Computed properties of Lu6PS4 (Cmcm)

Lu6PS4 was built from Sc6AsS4 (Cmcm) by replacing Sc by Lu, then replacing As by P.

The geometry is from r2SCAN (500 eV cutoff) under symmetry constraints. Values from the hybrid HSE06 follow a separate relaxation.

Computing times, on virtual CPUs of a shared AMD EPYC server
Method | k-points | One run
r2SCAN | 9×9×2 | 71 s on 6 CPUs
r2SCAN+rVV10 | 9×9×2 | 42 s on 4 CPUs
HSE06 | 9×9×2 | 74 s on 16 CPUs
HISS | 9×9×2 | 90 s on 16 CPUs
One run is the wall time to compute the 22-atom cell from scratch, at fixed geometry with those k-points, plus any analysis of its bands, orbitals and charges, which differs between methods.

A machine-learned potential finds that this structure, once disturbed, distorts and gains at least 9 meV per atom. The formation energy's elemental references include orthorhombic P and the S8 molecule. HSE06 tends to make a metal's bands too wide and its moments too large, so a GGA is often nearer to measurement. The density of states is a broadened average over interpolated bands, and can be 20% or more from the value at the Fermi level itself. The k-mesh alone can make changes of about 3% in the density of states, so its trend here is hardly resolved.

The crystal is orthorhombic (Cmcm). Its primitive cell in extended XYZ format, in Å:
22
Lattice="1.8696 -6.1738 0 1.8696 6.1738 0 0 0 19.2438" pbc="T T T"
S 1.87 -5.164 2.411
S 1.87 5.164 16.833
S 1.87 5.164 12.033
S 1.87 -5.164 7.211
S 1.87 -1.759 0.718
S 1.87 1.759 18.526
S 1.87 1.759 10.34
S 1.87 -1.759 8.904
Lu 0 0 0
Lu 0 0 9.622
Lu 1.87 -4.154 4.811
Lu 1.87 4.154 14.433
Lu 1.87 -2.815 11.467
Lu 1.87 2.815 7.777
Lu 1.87 2.815 1.845
Lu 1.87 -2.815 17.399
Lu 1.87 -0.736 3.221
Lu 1.87 0.736 16.023
Lu 1.87 0.736 12.843
Lu 1.87 -0.736 6.401
P 1.87 3.982 4.811
P 1.87 -3.982 14.433

Method | Formation energy (eV/atom) | Volume per atom (Å³) | Density of states within 0.4 eV of E_F (states/eV per atom)
r2SCAN | −1.827 | 20.19 | 0.47
HSE06 | −1.745 | 20.45 | 0.40

It has no band gap in r2SCAN, and the states at the Fermi level are mainly Lu d. It has none in HSE06 or HISS either.

At 0 K, the machine-learned potential PET-OMAD-S finds a vibration that is very soft or unstable.